Relaxed structures: YRe2SiC

In YRe2SiC, a fraction x of the Si atoms was replaced by Ge. Every composition used one cell of 10 atoms with 2 of these sites, and the atoms and the lattice relaxed.

YRe2SiC (Cmcm), unstable to distortion according to a learned potential, relaxed in PBEsol (GPAW):
{"group": "Cmcm", "cell": {"a": 3.914, "b": 10.79, "c": 7.23}, "sites": [["C", "4a", 0, 0, 0], ["Re", "8f", 0, 0.1741, 0.5616], ["Si", "4c", 0, 0.2644, 0.25], ["Y", "4c", 0, 0.4578, 0.75]]}

Y2Re4SiGeC2 (Amm2), unstable to distortion according to a learned potential, relaxed in PBEsol (GPAW):
{"group": "Amm2", "cell": {"a": 7.317, "b": 3.935, "c": 10.786}, "sites": [["C", "4c", 0.2488, 0, 0], ["Ge", "2b", 0.5, 0, 0.7359], ["Re", "4c", 0.1838, 0, 0.8264], ["Re", "4c", 0.3058, 0, 0.1739], ["Si", "2a", 0, 0, 0.2637], ["Y", "2a", 0, 0, 0.5417], ["Y", "2b", 0.5, 0, 0.458]]}

YRe2GeC (Cmcm), unstable to distortion according to a learned potential, relaxed in PBEsol (GPAW):
{"group": "Cmcm", "cell": {"a": 3.958, "b": 10.794, "c": 7.388}, "sites": [["C", "4a", 0, 0, 0], ["Ge", "4c", 0, 0.2637, 0.25], ["Re", "8f", 0, 0.1731, 0.5608], ["Y", "4c", 0, 0.4585, 0.75]]}
